Relaxed structures from a DFT study of InAs (F-43m) with Ge on 3.12% of the As sites (5.6×10²⁰ cm⁻³); periodic array of neutral dopants, at the undoped r2SCAN+rVV10 lattice

They can include metastable forms, forms that only their symmetry keeps from distorting, and reference structures, such as a clean host or a free molecule. Many lattices were held, and may come from another functional.

A doped cell (31 As, 1 Ge and 32 In atoms), relaxed in r2SCAN on the undoped crystal's lattice:
64
Lattice="12.1647 0 0 0 12.1647 0 0 0 12.1647" pbc="T T T"
In 6.086 -0.001 0.003
In 9.122 3.041 0.001
In -0.001 6.085 0.005
In 3.042 9.122 0.002
As 1.52 1.52 1.521
As 7.605 1.52 1.52
As 4.562 4.561 1.519
As 10.644 4.56 1.522
As 1.521 7.604 1.52
As 7.603 7.603 1.521
As 4.561 10.645 1.522
As 10.645 10.644 1.519
In 6.087 3.042 3.037
In 3.043 6.086 3.037
In 9.125 6.081 3.042
In 0 9.121 3.038
In 6.081 9.125 3.042
In 9.121 12.163 3.039
In 3.04 0.002 3.053
In 0 3.039 3.053
As 4.566 1.536 4.556
As 10.64 1.505 4.561
As 1.533 4.568 4.555
As 7.605 4.561 4.562
As 4.562 7.604 4.562
As 10.645 7.602 4.563
As 1.506 10.641 4.558
As 7.601 10.645 4.563
In 0.031 0.03 6.112
In 6.069 0.001 6.084
In 3.016 3.019 6.107
In 9.133 3.039 6.085
In 0 6.071 6.084
In 6.087 6.087 6.082
In 3.038 9.134 6.082
In 9.122 9.122 6.082
Ge 1.526 1.525 7.601
As 7.602 1.52 7.604
As 4.567 4.569 7.59
As 10.64 4.564 7.618
As 1.52 7.603 7.603
As 7.605 7.604 7.604
As 4.564 10.638 7.617
As 10.643 10.642 7.588
In 3.014 0.028 9.094
In 9.135 0.001 9.122
In 0.032 3.015 9.095
In 6.07 3.04 9.123
In 3.04 6.073 9.123
In 9.121 6.084 9.124
In 0.001 9.135 9.122
In 6.086 9.121 9.124
As 4.565 1.505 10.649
As 10.642 1.536 10.645
As 1.507 4.567 10.649
As 7.602 4.561 10.643
As 4.562 7.602 10.644
As 10.645 7.604 10.644
As 1.535 10.642 10.646
As 7.605 10.645 10.643
In 0.001 0.001 12.153
In 3.039 3.039 12.154
In 6.081 6.081 12.163
In 9.125 9.124 12.163
